Computed properties of NaMgAsO4 (I-4)

The starting structure is a calculated one from the Alexandria database (agm005056232).

Method
PBEsol: plane-wave DFT (VASP), gave the structure
HSE06: hybrid DFT (VASP), relaxed for itself
SevenNet-0: machine-learned potential, relaxed for itself
r2SCAN: meta-GGA DFT (VASP), relaxed for itself

Computing times, on virtual CPUs of a shared Intel Xeon server
Method | k-points | One run
PBEsol (VASP) | 6×6×6 | 44 s on 1 CPU
r2SCAN (VASP) | 6×6×6 | 1.9 min on 1 CPU
TM (VASP) | 6×6×6 | 98 s on 1 CPU
HSE06 (VASP) | 3×3×3 | 2.8 min on 2 CPUs
HSEsol (VASP) | 3×3×3 | 2.8 min on 2 CPUs
RPA@r2SCAN (VASP) | n/a | 33 min on 16 CPUs
SevenNet-0 | n/a | under 1 s on 1 CPU
One run is the wall time to compute the 7-atom cell from scratch, at fixed geometry with those k-points, plus any analysis of its bands, orbitals and charges, which differs between methods. Semilocal runs correct the energies, forces and stresses of HSE06 (VASP) and HSEsol (VASP) for a coarse k-mesh, and a single run's time leaves them out. The RPA's time for a cell covers about twenty starts of its program, on the primitive cell and several k-meshes, which count as one run.

The HSE06 k-mesh is coarse, which can put its gap about 0.05 eV off.

Properties
Property | PBEsol | HSE06 | SevenNet-0 | r2SCAN
Band gap (eV) | 3.79 | 5.79 | n/a | 4.60
Formation energy (eV/atom) | −1.959 | −2.017 | −1.946 | −2.118
Volume per atom (Å³) | 15.34 | 15.35 | 15.89 | 15.10
Mean static permittivity | 5.1 | n/a | n/a | n/a
Bulk modulus (GPa) | 45 | n/a | 42 | n/a
Harmonic-mean electron mass (m_e) | 0.485 | 0.476 | n/a | 0.485
Long-wavelength refractive index | 1.58 | n/a | n/a | n/a
Shear modulus (GPa) | 18 | n/a | 18 | n/a
Debye temperature from elasticity (K) | 333 | n/a | 336 | n/a
Highest TO phonon at Γ (cm⁻¹) | 827 | 878 | 803 | n/a

In PBEsol the gap is indirect; the valence edge is mainly O p; the conduction edge is mainly O s and O p.

Stability
At 0 K, PBEsol finds no imaginary vibration at the zone centre. The RPA's numerical error is about 5 meV per atom in a crystal with a clear gap and 15 in one without, or at times three times that, so it doesn't resolve smaller differences. In RPA@r2SCAN (VASP), at the PBEsol geometry and so with some strain energy, this crystal's formation energy from the elements is −2.185 eV/atom.

Structure
The crystal is tetragonal (I-4). Its primitive cell in extended XYZ format, in Å:
7
Lattice="-2.6346 2.6346 3.8675 2.6346 -2.6346 3.8675 2.6346 2.6346 -3.8675" pbc="T T T"
O 1.485 -0.828 2.89
O 1.807 1.149 0.978
O 1.149 3.463 -0.978
O 0.828 1.485 4.845
Na 0 0 0
Mg 0 0 3.867
As 2.635 0 1.934

Na has 4 O at 2.35 Å; Mg has 4 O at 1.96 Å; As has 4 O at 1.71 Å.